Crystal record: Sr4Pb3 (I-43d)

This crystal was derived from Sr4Bi3 (I-43d) by replacing Bi by Pb.

How was it computed?
GPAW relaxed the cell in PBE, with GPAW's PBE PAW data sets, plane waves to 550 eV, Gaussian smearing of 0.1 eV. A copy was also relaxed with the machine-learned potential PET-OMat-S.

Computing times, on virtual CPUs of a shared server
Method | k-points | One run
PBE (GPAW) | 4×4×4 | 4.3 min on 4 CPUs
r2SCAN+rVV10 (VASP) | 4×4×4 | not given
HSE06 (VASP) | 2×2×2 | not given
PET-OMat-S | n/a | under 1 s on 1 CPU
One run is the wall time to compute the 14-atom cell from scratch, at fixed geometry with those k-points, plus any analysis of its bands, orbitals and charges, which differs between methods.

What does the calculation predict?
Property | Method and value
Formation energy (eV/atom) | PBE gives −0.424, PET-OMat-S gives −0.432
Volume per atom (Å³) | PBE gives 38.88, PET-OMat-S gives 38.41
Bulk modulus (GPa) | PET-OMat-S gives 25
Highest TO phonon at Γ (cm⁻¹) | PET-OMat-S gives 110

It has no band gap in PBE.

What is known of its stability?
At 0 K, local-orbital PBE in the program CP2K finds no imaginary vibration at the zone centre.

Where are the atoms?
The crystal is cubic (I-43d). Its primitive cell in extended XYZ format, in Å:
14
Lattice="0 5.1436 -7.2741 0 5.1436 7.2741 7.2741 -5.1436 0" pbc="T T T"
Sr 4.709 3.33 0
Sr 2.565 0.758 -3.637
Sr 3.637 -0.758 2.565
Sr 0 4.386 1.072
Sr 3.637 1.814 6.202
Sr 0 6.957 -2.565
Sr 1.072 0.758 0
Sr 6.202 -1.814 -3.637
Pb 5.456 1.286 -5.456
Pb 4.546 0 -0.909
Pb 6.365 0 4.546
Pb 0.909 7.715 0.909
Pb 2.728 2.572 2.728
Pb 1.819 3.858 -1.819